Relaxed structures: SmPdP

Films of SmPdP with (11-20) faces were cut to different thicknesses. Each has the bulk's composition, and bare surfaces. The in-plane lattice was held at the bulk's, and all atoms relaxed.

SmPdP (P63/mmc), spin-polarized, relaxed in r2SCAN:
{"group": "P6_3/mmc", "cell": {"a": 4.175, "c": 8.064}, "sites": [["P", "2d", "1/3", "2/3", 0.75], ["Pd", "2c", "1/3", "2/3", 0.25], ["Sm", "2a", 0, 0, 0]]}

The (11-20) surface of SmPdP (P63/mmc), 4.1 Å film, spin-polarized, relaxed in PBEsol:
12
Lattice="7.9357 0 0 0 7.1526 0 0 0 15.0658" pbc="T T F"
Pd 5.952 1.036 6.505
Pd 1.984 6.117 6.505
P 1.984 1.335 6.572
P 5.952 5.817 6.572
Sm 0 3.576 6.677
Sm 3.968 3.576 6.677
Sm 0 0 8.389
Sm 3.968 0 8.389
P 5.952 2.241 8.494
P 1.984 4.912 8.494
Pd 1.984 2.541 8.561
Pd 5.952 4.612 8.561

The (11-20) surface of SmPdP (P63/mmc), 4.1 Å film, spin-polarized, relaxed in r2SCAN:
12
Lattice="8.0642 0 0 0 7.2316 0 0 0 15.0658" pbc="T T F"
Pd 6.048 1.048 6.484
Pd 2.016 6.184 6.484
P 2.016 1.371 6.566
P 6.048 5.861 6.566
Sm 0 3.616 6.741
Sm 4.032 3.616 6.741
Sm 0 0 8.325
Sm 4.032 0 8.325
P 6.048 2.245 8.5
P 2.016 4.987 8.5
Pd 2.016 2.568 8.582
Pd 6.048 4.664 8.582

The (11-20) surface of SmPdP (P63/mmc), 6.2 Å film, spin-polarized, relaxed in PBEsol:
18
Lattice="7.9357 0 0 0 7.1526 0 0 0 17.1317" pbc="T T F"
P 1.984 1.34 6.426
P 5.952 5.813 6.426
Sm 0 3.576 6.579
Sm 3.968 3.576 6.579
Pd 5.952 1.037 6.71
Pd 1.984 6.116 6.71
Sm 0 0 8.566
Sm 3.968 0 8.566
Pd 1.984 2.32 8.566
P 5.952 2.474 8.566
P 1.984 4.678 8.566
Pd 5.952 4.833 8.566
Pd 5.952 1.037 10.422
Pd 1.984 6.116 10.422
Sm 0 3.576 10.553
Sm 3.968 3.576 10.553
P 1.984 1.34 10.706
P 5.952 5.813 10.706

The (11-20) surface of SmPdP (P63/mmc), 8.3 Å film, spin-polarized, relaxed in PBEsol:
24
Lattice="7.9357 0 0 0 7.1526 0 0 0 19.1975" pbc="T T F"
P 1.984 1.373 6.488
P 5.952 5.78 6.488
Pd 5.952 1.016 6.625
Sm 0 3.576 6.608
Sm 3.968 3.576 6.608
Pd 1.984 6.137 6.625
Sm 0 0 8.495
Sm 3.968 0 8.495
P 5.952 2.42 8.498
P 1.984 4.733 8.498
Pd 1.984 2.348 8.67
Pd 5.952 4.805 8.67
Pd 5.952 1.228 10.527
Pd 1.984 5.924 10.527
P 1.984 1.157 10.7
Sm 0 3.576 10.703
Sm 3.968 3.576 10.703
P 5.952 5.996 10.7
Sm 0 0 12.589
Sm 3.968 0 12.589
Pd 1.984 2.561 12.573
Pd 5.952 4.592 12.573
P 5.952 2.204 12.71
P 1.984 4.949 12.71
